Trigonal CaPAsO6 from first principles

This crystal was built from BaSbAsO6 (P312) by replacing Ba by Ca, then replacing Sb by P.

How was it computed?
We optimised the atoms and lattice with plane-wave HSE06 in VASP, keeping the symmetry. We then ran RPA@r2SCAN (VASP) on the result. For comparison we relaxed it with r2SCAN (VASP) and the machine-learned potential SevenNet-0.

Computing times, on virtual CPUs of a shared AMD EPYC server
Method | k-points | One run
HSE06 (VASP) | 3×3×3 | 6.3 min on 2 CPUs
r2SCAN (VASP) | 6×6×5 | 90 s on 1 CPU
revTPSS (VASP) | 6×6×5 | 2.8 min on 1 CPU
HSE12 (VASP) | 3×3×3 | 3 min on 4 CPUs
RPA@r2SCAN (VASP) | n/a | 29 min on 16 CPUs
HSE06+BSE (VASP) | 7×7×6 | 14 min on 16 CPUs
SevenNet-0 | n/a | under 1 s on 1 CPU
One run is the wall time to compute the 9-atom cell from scratch, at fixed geometry with those k-points, plus any analysis of its bands, orbitals and charges, which differs between methods. Semilocal runs correct the energies, forces and stresses of HSE06 (VASP) and HSE12 (VASP) for a coarse k-mesh, and a single run's time leaves them out. The time of a method with +BSE in its name includes its semilocal bands and screening, but not the run whose gap it borrows. The RPA's time for a cell covers about twenty starts of its program, on the primitive cell and several k-meshes, which count as one run.

The formation energy's elemental references include orthorhombic P. The RPA's numerical error is about 5 meV per atom in a crystal with a clear gap and 15 in one without, or at times three times that, so it doesn't resolve smaller differences. The HSE06 k-mesh is coarse, which can put its gap about 0.05 eV off.

Where are the atoms?
Trigonal, P312 (No. 149), with a = 4.681 Å, c = 5.103 Å
O 6l (0.0183, 0.3884, 0.308)
As 1f (2/3, 1/3, 1/2)
P 1d (1/3, 2/3, 1/2)
Ca 1a (0, 0, 0)

Ca has 6 O at 2.37 Å; As has 6 O at 1.82 Å; P has 6 O at 1.71 Å.

What is known of its stability?
At 0 K, SevenNet-0 finds no imaginary vibration in a supercell of 72 atoms.

What does the calculation predict?
Property | HSE06 | r2SCAN | RPA@r2SCAN | SevenNet-0
Band gap (eV) | 6.50 | 5.07 | n/a | n/a
Formation energy (eV/atom) | −2.174 | −2.264 | −2.280 | −2.060
Volume per atom (Å³) | 10.76 | 10.80 | n/a | 11.11
Bulk modulus (GPa) | n/a | n/a | n/a | 126
Harmonic-mean electron mass (m_e) | 0.560 | 0.592 | n/a | n/a

In HSE06 the gap is indirect; the valence edge is mainly O p; the conduction edge is mainly As s, O p and O s. Excitons were added by the Bethe-Salpeter equation (HSE06+BSE, in VASP), on r2SCAN bands moved rigidly to the gap of HSE06. In tests, such excitons' binding energies lay 10 to 90% above those of published calculations. The ions are held still. In a polar crystal their screening weakens the real binding, at times severalfold if it is well under 1 eV. The equation's k-mesh and limited bands can put its refractive index 5% off, or 10% near the absorption edge. HSE06's gap is often 1 to 3 eV too narrow in a wide-gap crystal, and about 1 eV in a thin film, which puts the excitons too low by as much, and an index up to 15% too high. In HSE06+BSE, the lowest direct exciton's binding energy is 1.41 eV, the lowest bright exciton's energy is 5.36 eV and the mean refractive index at 589 nm is 1.81. The binding energy counts from the smallest direct gap, and that exciton is bright.